Computed properties of Hf3Zr3O2 (P312)

Hf3Zr3O2 was derived from Zr3O (P6322) by making a 2 + 2 superlattice of Zr and Hf (0001) planes.

Method
We optimised the atoms and lattice with plane-wave PBEsol in VASP, keeping the symmetry. For comparison we relaxed it with the machine-learned potential SevenNet-l3i5.

Computing times, on virtual CPUs of a shared server
Method | k-points | One run
PBEsol (VASP) | 7×7×3 | 4.5 min on 2 CPUs
SevenNet-l3i5 | n/a | under 1 s on 1 CPU
One run is the wall time to compute the 16-atom cell from scratch, at fixed geometry with those k-points, plus any analysis of its bands, orbitals and charges, which differs between methods.

The density of states is a broadened average over interpolated bands, and can be 20% or more from the value at the Fermi level itself. A review of the runs doubts the density of states from PBEsol (VASP), as the k-mesh, or the interpolation on it, may be too coarse.

Structure
The crystal is trigonal (P312). Its primitive cell in POSCAR format:
Hf3Zr3O2
1.0
5.5446 0 0
-2.7723 4.8018 0
0 0 10.2382
O Hf Zr
4 6 6
Direct
0.3333 0.6667 0.1311
0.3333 0.6667 0.6189
0.6667 0.3333 0.375
0.6667 0.3333 0.875
0.337 0.3377 0.2522
0.6623 0.663 0.4978
0.0007 0.3377 0.4978
0.6623 0.9993 0.2522
0.0007 0.663 0.2522
0.337 0.9993 0.4978
0.3387 0.3379 0.7477
0.6621 0.6613 0.0023
0.9992 0.3379 0.0023
0.6621 0.0008 0.7477
0.9992 0.6613 0.7477
0.3387 0.0008 0.0023

Properties
Property | Method and value
Formation energy (eV/atom) | PBEsol gives −1.476, SevenNet-l3i5 gives −1.372
Volume per atom (Å³) | PBEsol gives 17.04, SevenNet-l3i5 gives 17.88
Bulk modulus (GPa) | SevenNet-l3i5 gives 142
Density of states within 0.4 eV of E_F (states/eV per atom) | PBEsol gives 0.63

It has no band gap in PBEsol, and the states at the Fermi level are mainly Zr d and Hf d.

Stability
At 0 K, SevenNet-l3i5 finds no imaginary vibration in a supercell of 64 atoms.